Relaxed structures: Nb2WMo

In Nb2WMo, every W atom was replaced by Ti, Ru or Ta. Each began in the structure of Nb2WMo, and the atoms and the lattice relaxed within its symmetry.

Nb2WMo (C2/m), relaxed in r2SCAN (our DFT code):
{"group": "C2/m", "cell": {"a": 5.599, "b": 9.083, "c": 2.79, "beta": 109.62}, "sites": [["Mo", "2c", 0, 0, 0.5], ["Nb", "4e", 0.25, 0.25, 0], ["W", "2d", 0, 0.5, 0.5]]}

Nb2WMo (C2/m), relaxed in PBEsol (our DFT code):
{"group": "C2/m", "cell": {"a": 5.55, "b": 9.032, "c": 2.769, "beta": 109.52}, "sites": [["Mo", "2c", 0, 0, 0.5], ["Nb", "4e", 0.25, 0.25, 0], ["W", "2d", 0, 0.5, 0.5]]}

Nb2WMo (C2/m), relaxed in rVV10 (VASP):
{"group": "C2/m", "cell": {"a": 5.662, "b": 9.212, "c": 2.827, "beta": 109.57}, "sites": [["Mo", "2c", 0, 0, 0.5], ["Nb", "4e", 0.25, 0.25, 0], ["W", "2d", 0, 0.5, 0.5]]}

Nb2WMo (C2/m), relaxed in SG4 (VASP):
{"group": "C2/m", "cell": {"a": 5.552, "b": 9.036, "c": 2.771, "beta": 109.54}, "sites": [["Mo", "2c", 0, 0, 0.5], ["Nb", "4e", 0.25, 0.25, 0], ["W", "2d", 0, 0.5, 0.5]]}

Nb2WMo (C2/m), relaxed in r2SCAN+SOC (our DFT code):
{"group": "C2/m", "cell": {"a": 5.59, "b": 9.085, "c": 2.794, "beta": 109.6}, "sites": [["Mo", "2c", 0, 0, 0.5], ["Nb", "4e", 0.25, 0.25, 0], ["W", "2d", 0, 0.5, 0.5]]}

Nb2WMo (C2/m), relaxed in HSE06 (our DFT code):
{"group": "C2/m", "cell": {"a": 5.645, "b": 8.977, "c": 2.779, "beta": 110.14}, "sites": [["Mo", "2c", 0, 0, 0.5], ["Nb", "4e", 0.25, 0.25, 0], ["W", "2d", 0, 0.5, 0.5]]}

Nb2WMo (C2/m), relaxed in LDA (SIESTA):
{"group": "C2/m", "cell": {"a": 5.52, "b": 8.988, "c": 2.758, "beta": 109.54}, "sites": [["Mo", "2c", 0, 0, 0.5], ["Nb", "4e", 0.25, 0.25, 0], ["W", "2d", 0, 0.5, 0.5]]}

Nb2TiMo (C2/m), relaxed in PBEsol (our DFT code):
{"group": "C2/m", "cell": {"a": 5.392, "b": 9.164, "c": 2.82, "beta": 108.74}, "sites": [["Mo", "2c", 0, 0, 0.5], ["Nb", "4e", 0.25, 0.25, 0], ["Ti", "2d", 0, 0.5, 0.5]]}

Nb2TiMo (C2/m), relaxed in SG4 (VASP):
{"group": "C2/m", "cell": {"a": 5.413, "b": 9.159, "c": 2.815, "beta": 108.76}, "sites": [["Mo", "2c", 0, 0, 0.5], ["Nb", "4e", 0.25, 0.25, 0], ["Ti", "2d", 0, 0.5, 0.5]]}

Nb2TiMo (C2/m), relaxed in r2SCAN+SOC (our DFT code):
{"group": "C2/m", "cell": {"a": 5.389, "b": 9.332, "c": 2.842, "beta": 108.21}, "sites": [["Mo", "2c", 0, 0, 0.5], ["Nb", "4e", 0.25, 0.25, 0], ["Ti", "2d", 0, 0.5, 0.5]]}

Nb2TiMo (C2/m), relaxed in HSE06 (our DFT code):
{"group": "C2/m", "cell": {"a": 5.289, "b": 9.421, "c": 2.829, "beta": 107.46}, "sites": [["Mo", "2c", 0, 0, 0.5], ["Nb", "4e", 0.25, 0.25, 0], ["Ti", "2d", 0, 0.5, 0.5]]}

Nb2TiMo (C2/m), relaxed in LDA (SIESTA):
{"group": "C2/m", "cell": {"a": 5.386, "b": 9.081, "c": 2.806, "beta": 108.96}, "sites": [["Mo", "2c", 0, 0, 0.5], ["Nb", "4e", 0.25, 0.25, 0], ["Ti", "2d", 0, 0.5, 0.5]]}

Nb2RuMo (C2/m), relaxed in PBEsol (our DFT code):
{"group": "C2/m", "cell": {"a": 5.512, "b": 8.771, "c": 2.793, "beta": 110.39}, "sites": [["Mo", "2c", 0, 0, 0.5], ["Nb", "4e", 0.25, 0.25, 0], ["Ru", "2d", 0, 0.5, 0.5]]}

Nb2RuMo (C2/m), relaxed in SG4 (VASP):
{"group": "C2/m", "cell": {"a": 5.51, "b": 8.774, "c": 2.792, "beta": 110.37}, "sites": [["Mo", "2c", 0, 0, 0.5], ["Nb", "4e", 0.25, 0.25, 0], ["Ru", "2d", 0, 0.5, 0.5]]}

Nb2RuMo (C2/m), relaxed in r2SCAN+SOC (our DFT code):
{"group": "C2/m", "cell": {"a": 5.56, "b": 8.813, "c": 2.82, "beta": 110.5}, "sites": [["Mo", "2c", 0, 0, 0.5], ["Nb", "4e", 0.25, 0.25, 0], ["Ru", "2d", 0, 0.5, 0.5]]}

Nb2RuMo (C2/m), relaxed in HSE06 (our DFT code):
{"group": "C2/m", "cell": {"a": 5.528, "b": 8.749, "c": 2.822, "beta": 110.77}, "sites": [["Mo", "2c", 0, 0, 0.5], ["Nb", "4e", 0.25, 0.25, 0], ["Ru", "2d", 0, 0.5, 0.5]]}

Nb2RuMo (C2/m), relaxed in LDA (SIESTA):
{"group": "C2/m", "cell": {"a": 5.49, "b": 8.746, "c": 2.777, "beta": 110.36}, "sites": [["Mo", "2c", 0, 0, 0.5], ["Nb", "4e", 0.25, 0.25, 0], ["Ru", "2d", 0, 0.5, 0.5]]}

Nb2TaMo (C2/m), relaxed in PBEsol (our DFT code):
{"group": "C2/m", "cell": {"a": 5.515, "b": 9.134, "c": 2.848, "beta": 109.73}, "sites": [["Mo", "2c", 0, 0, 0.5], ["Nb", "4e", 0.25, 0.25, 0], ["Ta", "2d", 0, 0.5, 0.5]]}

Nb2TaMo (C2/m), relaxed in rVV10 (VASP):
{"group": "C2/m", "cell": {"a": 5.636, "b": 9.357, "c": 2.898, "beta": 109.57}, "sites": [["Mo", "2c", 0, 0, 0.5], ["Nb", "4e", 0.25, 0.25, 0], ["Ta", "2d", 0, 0.5, 0.5]]}

Nb2TaMo (C2/m), relaxed in SG4 (VASP):
{"group": "C2/m", "cell": {"a": 5.519, "b": 9.152, "c": 2.845, "beta": 109.66}, "sites": [["Mo", "2c", 0, 0, 0.5], ["Nb", "4e", 0.25, 0.25, 0], ["Ta", "2d", 0, 0.5, 0.5]]}

Nb2TaMo (C2/m), relaxed in r2SCAN+SOC (our DFT code):
{"group": "C2/m", "cell": {"a": 5.526, "b": 9.216, "c": 2.888, "beta": 109.76}, "sites": [["Mo", "2c", 0, 0, 0.5], ["Nb", "4e", 0.25, 0.25, 0], ["Ta", "2d", 0, 0.5, 0.5]]}

Nb2TaMo (C2/m), relaxed in HSE06 (our DFT code):
{"group": "C2/m", "cell": {"a": 5.51, "b": 9.104, "c": 2.917, "beta": 110.36}, "sites": [["Mo", "2c", 0, 0, 0.5], ["Nb", "4e", 0.25, 0.25, 0], ["Ta", "2d", 0, 0.5, 0.5]]}

Nb2TaMo (C2/m), relaxed in LDA (SIESTA):
{"group": "C2/m", "cell": {"a": 5.494, "b": 9.066, "c": 2.829, "beta": 109.7}, "sites": [["Mo", "2c", 0, 0, 0.5], ["Nb", "4e", 0.25, 0.25, 0], ["Ta", "2d", 0, 0.5, 0.5]]}

Nb2TaMo (C2/m), held on the lattice of Nb2WMo, relaxed in r2SCAN (our DFT code):
{"group": "C2/m", "cell": {"a": 5.599, "b": 9.084, "c": 2.79, "beta": 109.63}, "sites": [["Mo", "2c", 0, 0, 0.5], ["Nb", "4e", 0.25, 0.25, 0], ["Ta", "2d", 0, 0.5, 0.5]]}

Nb2TaMo (C2/m), held on the lattice of Nb2WMo, relaxed in PBEsol (our DFT code):
{"group": "C2/m", "cell": {"a": 5.55, "b": 9.032, "c": 2.769, "beta": 109.51}, "sites": [["Mo", "2c", 0, 0, 0.5], ["Nb", "4e", 0.25, 0.25, 0], ["Ta", "2d", 0, 0.5, 0.5]]}

Nb2TaMo (C2/m), held on the lattice of Nb2WMo, relaxed in SG4 (VASP):
{"group": "C2/m", "cell": {"a": 5.553, "b": 9.034, "c": 2.77, "beta": 109.53}, "sites": [["Mo", "2c", 0, 0, 0.5], ["Nb", "4e", 0.25, 0.25, 0], ["Ta", "2d", 0, 0.5, 0.5]]}

Nb2TaMo (C2/m), held on the lattice of Nb2WMo, relaxed in r2SCAN+SOC (our DFT code):
{"group": "C2/m", "cell": {"a": 5.59, "b": 9.085, "c": 2.794, "beta": 109.6}, "sites": [["Mo", "2c", 0, 0, 0.5], ["Nb", "4e", 0.25, 0.25, 0], ["Ta", "2d", 0, 0.5, 0.5]]}

Nb2TaMo (C2/m), held on the lattice of Nb2WMo, relaxed in HSE06 (our DFT code):
{"group": "C2/m", "cell": {"a": 5.644, "b": 8.977, "c": 2.78, "beta": 110.14}, "sites": [["Mo", "2c", 0, 0, 0.5], ["Nb", "4e", 0.25, 0.25, 0], ["Ta", "2d", 0, 0.5, 0.5]]}

Nb2TaMo (C2/m), held on the lattice of Nb2WMo, relaxed in LDA (SIESTA):
{"group": "C2/m", "cell": {"a": 5.52, "b": 8.987, "c": 2.758, "beta": 109.54}, "sites": [["Mo", "2c", 0, 0, 0.5], ["Nb", "4e", 0.25, 0.25, 0], ["Ta", "2d", 0, 0.5, 0.5]]}
